Relaxed structures: SrAu3Ge

One point defect at a time was put into SrAu3Ge: Ge vacancy; Au-on-Ge antisite. The perfect cell has 30 atoms. Its lattice was held, and the atoms relaxed.

SrAu3Ge (C2/m), relaxed in r2SCAN:
{"group": "C2/m", "cell": {"a": 8.877, "b": 8.877, "c": 5.606, "beta": 90.0}, "sites": [["Au", "2c", 0, 0, 0.5], ["Au", "2d", 0, 0.5, 0.5], ["Au", "4f", 0.25, 0.25, 0.5], ["Au", "4i", 0.2493, 0, 0.1754], ["Ge", "4i", 0.2499, 0, 0.7336], ["Sr", "4g", 0, 0.2504, 0]]}

SrAu3Ge (C2/m), relaxed in PBEsol:
{"group": "C2/m", "cell": {"a": 8.778, "b": 8.778, "c": 5.574, "beta": 90.0}, "sites": [["Au", "2c", 0, 0, 0.5], ["Au", "2d", 0, 0.5, 0.5], ["Au", "4f", 0.25, 0.25, 0.5], ["Au", "4i", 0.2497, 0, 0.1793], ["Ge", "4i", 0.2498, 0, 0.7379], ["Sr", "4g", 0, 0.2502, 0]]}

A neutral Ge vacancy in SrAu3Ge (C2/m), 30-atom cell, relaxed in r2SCAN:
29
Lattice="6.2772 0 5.6061 0 6.2772 5.6061 -6.2772 -6.2772 5.6061" pbc="T T T"
Au -1.48 -1.469 2.778
Au 1.69 1.479 2.846
Au 0.017 3.155 4.589
Sr -3.138 -3.13 5.555
Sr 0.034 0.024 5.623
Sr 6.242 -0.014 5.601
Sr 3.124 3.103 5.601
Au 3.135 -0.003 6.396
Au -3.1 0.039 6.584
Ge 0.003 -3.136 7.149
Ge 0.018 3.156 7.125
Au -1.725 -1.756 8.416
Au -4.703 -1.564 8.359
Au 1.588 -1.551 8.373
Au -1.55 1.589 8.403
Au 4.696 1.557 8.371
Au 1.67 1.658 8.384
Au -1.701 -4.839 8.527
Au 1.678 4.817 8.472
Au 4.617 4.828 8.452
Ge -3.11 0.029 9.697
Ge 3.135 -0.004 9.718
Au 0.055 3.194 10.241
Au -0.046 -3.185 10.27
Sr 0.009 0.001 11.161
Sr 3.163 3.172 11.229
Au -3.146 -0.007 12.18
Ge -0.003 -3.142 12.803
Au 1.383 1.414 14.022

A neutral Ge vacancy in SrAu3Ge (C2/m), 30-atom cell, relaxed in PBEsol:
29
Lattice="6.2068 0 5.5737 0 6.2068 5.5737 -6.2068 -6.2068 5.5737" pbc="T T T"
Au -1.491 -1.471 2.76
Au 1.664 1.469 2.839
Au 0.006 3.109 4.544
Sr -3.102 -3.092 5.526
Sr 0.029 0.023 5.586
Sr 3.091 3.064 5.558
Au 3.093 -0.01 6.403
Au -3.064 0.039 6.582
Ge -0.011 -3.115 7.08
Ge 0.045 3.148 7.062
Au -4.655 -1.552 8.324
Au 1.563 -1.54 8.334
Au 4.638 1.534 8.323
Au 1.633 1.613 8.333
Au -1.695 -1.722 8.369
Au -1.517 1.586 8.362
Au 1.664 4.767 8.428
Au 4.573 4.767 8.413
Au -1.671 -4.774 8.462
Ge -3.069 0.034 9.657
Ge 3.099 -0.005 9.694
Au -0.035 -3.138 10.182
Au 0.057 3.161 10.156
Sr 0.011 0.001 11.1
Sr 6.167 6.195 11.132
Sr 3.127 3.133 11.159
Au -3.109 -0.005 12.123
Ge -0.007 -3.111 12.696
Au 1.381 1.408 13.942

A neutral Au-on-Ge antisite in SrAu3Ge (C2/m), 30-atom cell, relaxed in r2SCAN:
30
Lattice="6.2772 0 5.6061 0 6.2772 5.6061 -6.2772 -6.2772 5.6061" pbc="T T T"
Au -1.583 -1.622 2.861
Au 3.123 -0.016 4.121
Au 0.044 3.183 4.633
Sr -3.135 -3.143 5.615
Sr 0.064 0.013 5.57
Sr 6.224 -0.004 5.587
Sr 3.135 3.085 5.587
Au -3.112 0.026 6.574
Au 3.171 0.033 6.73
Ge 0.074 -3.065 7.134
Ge -0.104 3.035 7.105
Au -4.76 -4.655 8.309
Au -1.526 -4.665 8.278
Au 1.479 4.618 8.299
Au -4.69 -1.551 8.381
Au -1.602 -1.56 8.411
Au 1.601 -1.538 8.485
Au -1.621 1.518 8.464
Au 1.517 1.556 8.467
Au 4.767 1.628 8.455
Ge 3.195 0.056 9.717
Ge -3.173 -0.035 9.813
Au -0.015 -3.154 10.17
Au -0.002 3.137 10.268
Sr -0.004 0.003 11.221
Sr 3.152 3.203 11.176
Au -3.176 -0.037 12.295
Ge 0.034 -3.105 12.615
Au -1.516 -1.622 13.915
Au 1.578 1.536 14.017

A neutral Au-on-Ge antisite in SrAu3Ge (C2/m), 30-atom cell, relaxed in PBEsol:
30
Lattice="6.2068 0 5.5737 0 6.2068 5.5737 -6.2068 -6.2068 5.5737" pbc="T T T"
Au -1.565 -1.608 2.847
Au 3.086 -0.018 4.136
Au 0.046 3.149 4.576
Sr 0.06 0.015 5.541
Sr -3.101 -3.104 5.578
Sr 6.15 -0.007 5.553
Sr 3.096 3.046 5.553
Au -3.077 0.027 6.56
Au 3.125 0.022 6.725
Ge -0.089 3.014 7.032
Ge 0.059 -3.044 7.07
Au -1.52 -4.623 8.23
Au -4.701 -4.608 8.26
Au -4.636 -1.532 8.327
Au 1.47 4.573 8.251
Au -1.563 -1.526 8.361
Au -1.59 1.513 8.415
Au 1.495 1.538 8.42
Au 4.711 1.608 8.405
Au 1.571 -1.532 8.453
Ge 3.157 0.054 9.684
Ge -3.136 -0.032 9.764
Au -0.031 -3.135 10.097
Au 0.006 3.109 10.189
Sr 3.118 3.163 11.115
Sr -0.001 0.002 11.152
Au -3.14 -0.036 12.227
Ge 0.031 -3.072 12.527
Au -1.505 -1.598 13.834
Au 1.578 1.54 13.934
